Crystal record: CsCeO2 (P4/mmm)

This crystal was built from CsLaO2 (P4mm; itself made from BaO by substitution) by replacing La by Ce.

How was it computed?
LDA: plane-wave DFT (VASP), gave the structure
MACE-MPA-0: machine-learned potential, relaxed for itself
rSCAN: meta-GGA DFT (VASP), at the LDA geometry

Computing times, on virtual CPUs of a shared server
Method | k-points | One run
LDA (VASP) | 9×9×9 | 2.7 min on 1 CPU
rSCAN (VASP) | 9×9×9 | 38 min on 1 CPU
MACE-MPA-0 | n/a | under 1 s on 1 CPU
One run is the wall time to compute the 4-atom cell from scratch, at fixed geometry with those k-points, plus any analysis of its bands, orbitals and charges, which differs between methods.

The density of states is a broadened average over interpolated bands, and can be 20% or more from the value at the Fermi level itself. The orbitals' densities at the program's own Fermi level add up to more than the LDA density of states. Two such values in three are over 10% too low, and some by half. LDA often misses the gap of magnetic compounds like this one. The Fermi velocity is from interpolated bands, which at times puts it 10 to 20% too low. The spins were started parallel, and another order may lie lower.

Where are the atoms?
data_CsCeO2
_symmetry_space_group_name_H-M 'P4/mmm'
_symmetry_Int_Tables_number 123
_cell_length_a 4.374
_cell_length_b 4.374
_cell_length_c 4.434
_cell_angle_alpha 90
_cell_angle_beta 90
_cell_angle_gamma 90
loop_
_atom_site_label
_atom_site_fract_x
_atom_site_fract_y
_atom_site_fract_z
O1 0 0.5 0
Cs1 0.5 0.5 0.5
Ce1 0 0 0

What does the calculation predict?
Formation energy (eV/atom): LDA gives −2.566, MACE-MPA-0 gives −2.469
Spin moment per atom (μB): LDA gives 0.06, rSCAN gives 0.23
Volume per atom (Å³): LDA gives 21.21, MACE-MPA-0 gives 24.89
Bulk modulus (GPa): MACE-MPA-0 gives 44
Density of states at E_F (states/eV per atom): LDA gives 1.17, rSCAN gives 0.38
Mean Fermi velocity (10⁵ m/s): LDA gives 1.1, rSCAN gives 1.3

It has no band gap in LDA, and the states at the Fermi level are mainly Ce f.

What is known of its stability?
At 0 K, MACE-MPA-0 finds it unstable, with imaginary vibration at the zone centre (down to 91i cm⁻¹).